Relaxed structures: TaIrCu4

In TaIrCu4, every Ta atom was replaced by Ti, Mo or W. Each began in the structure of TaIrCu4, and the atoms and the lattice relaxed within its symmetry.

TaIrCu4 (F-43m), relaxed in PBEsol (our DFT code):
{"group": "F-43m", "cell": {"a": 6.68}, "sites": [["Cu", "16e", 0.1247, 0.1247, 0.6247], ["Ir", "4c", 0.25, 0.25, 0.25], ["Ta", "4a", 0, 0, 0]]}

TaIrCu4 (F-43m), relaxed in AM05 (Quantum ESPRESSO):
{"group": "F-43m", "cell": {"a": 6.662}, "sites": [["Cu", "16e", 0.1247, 0.1247, 0.6247], ["Ir", "4c", 0.25, 0.25, 0.25], ["Ta", "4a", 0, 0, 0]]}

TaIrCu4 (F-43m), relaxed in mBEEF (VASP):
{"group": "F-43m", "cell": {"a": 6.652}, "sites": [["Cu", "16e", 0.1246, 0.1246, 0.6246], ["Ir", "4c", 0.25, 0.25, 0.25], ["Ta", "4a", 0, 0, 0]]}

TaIrCu4 (F-43m), relaxed in HSE06 (our DFT code):
{"group": "F-43m", "cell": {"a": 6.725}, "sites": [["Cu", "16e", 0.1245, 0.1245, 0.6245], ["Ir", "4c", 0.25, 0.25, 0.25], ["Ta", "4a", 0, 0, 0]]}

TiIrCu4 (F-43m), relaxed in PBEsol (our DFT code):
{"group": "F-43m", "cell": {"a": 6.656}, "sites": [["Cu", "16e", 0.1248, 0.1248, 0.6248], ["Ir", "4c", 0.25, 0.25, 0.25], ["Ti", "4a", 0, 0, 0]]}

TiIrCu4 (F-43m), relaxed in AM05 (Quantum ESPRESSO):
{"group": "F-43m", "cell": {"a": 6.639}, "sites": [["Cu", "16e", 0.1248, 0.1248, 0.6248], ["Ir", "4c", 0.25, 0.25, 0.25], ["Ti", "4a", 0, 0, 0]]}

TiIrCu4 (F-43m), relaxed in mBEEF (VASP):
{"group": "F-43m", "cell": {"a": 6.645}, "sites": [["Cu", "16e", 0.1248, 0.1248, 0.6248], ["Ir", "4c", 0.25, 0.25, 0.25], ["Ti", "4a", 0, 0, 0]]}

TiIrCu4 (F-43m), relaxed in HSE06 (our DFT code):
{"group": "F-43m", "cell": {"a": 6.713}, "sites": [["Cu", "16e", 0.1248, 0.1248, 0.6248], ["Ir", "4c", 0.25, 0.25, 0.25], ["Ti", "4a", 0, 0, 0]]}

MoIrCu4 (F-43m), relaxed in PBEsol (our DFT code):
{"group": "F-43m", "cell": {"a": 6.634}, "sites": [["Cu", "16e", 0.1249, 0.1249, 0.6249], ["Ir", "4c", 0.25, 0.25, 0.25], ["Mo", "4a", 0, 0, 0]]}

MoIrCu4 (F-43m), relaxed in AM05 (Quantum ESPRESSO):
{"group": "F-43m", "cell": {"a": 6.617}, "sites": [["Cu", "16e", 0.1249, 0.1249, 0.6249], ["Ir", "4c", 0.25, 0.25, 0.25], ["Mo", "4a", 0, 0, 0]]}

MoIrCu4 (F-43m), relaxed in mBEEF (VASP):
{"group": "F-43m", "cell": {"a": 6.614}, "sites": [["Cu", "16e", 0.1249, 0.1249, 0.6249], ["Ir", "4c", 0.25, 0.25, 0.25], ["Mo", "4a", 0, 0, 0]]}

MoIrCu4 (F-43m), relaxed in HSE06 (our DFT code):
{"group": "F-43m", "cell": {"a": 6.673}, "sites": [["Cu", "16e", 0.1248, 0.1248, 0.6248], ["Ir", "4c", 0.25, 0.25, 0.25], ["Mo", "4a", 0, 0, 0]]}

WIrCu4 (F-43m), relaxed in PBEsol (our DFT code):
{"group": "F-43m", "cell": {"a": 6.629}, "sites": [["Cu", "16e", 0.125, 0.125, 0.625], ["Ir", "4c", 0.25, 0.25, 0.25], ["W", "4a", 0, 0, 0]]}

WIrCu4 (F-43m), relaxed in AM05 (Quantum ESPRESSO):
{"group": "F-43m", "cell": {"a": 6.611}, "sites": [["Cu", "16e", 0.125, 0.125, 0.625], ["Ir", "4c", 0.25, 0.25, 0.25], ["W", "4a", 0, 0, 0]]}

WIrCu4 (F-43m), relaxed in mBEEF (VASP):
{"group": "F-43m", "cell": {"a": 6.6}, "sites": [["Cu", "16e", 0.125, 0.125, 0.625], ["Ir", "4c", 0.25, 0.25, 0.25], ["W", "4a", 0, 0, 0]]}

WIrCu4 (F-43m), relaxed in HSE06 (our DFT code):
{"group": "F-43m", "cell": {"a": 6.665}, "sites": [["Cu", "16e", 0.1249, 0.1249, 0.6249], ["Ir", "4c", 0.25, 0.25, 0.25], ["W", "4a", 0, 0, 0]]}

WIrCu4 (F-43m), relaxed in LDA (SIESTA):
{"group": "F-43m", "cell": {"a": 6.574}, "sites": [["Cu", "16e", 0.125, 0.125, 0.625], ["Ir", "4c", 0.25, 0.25, 0.25], ["W", "4a", 0, 0, 0]]}
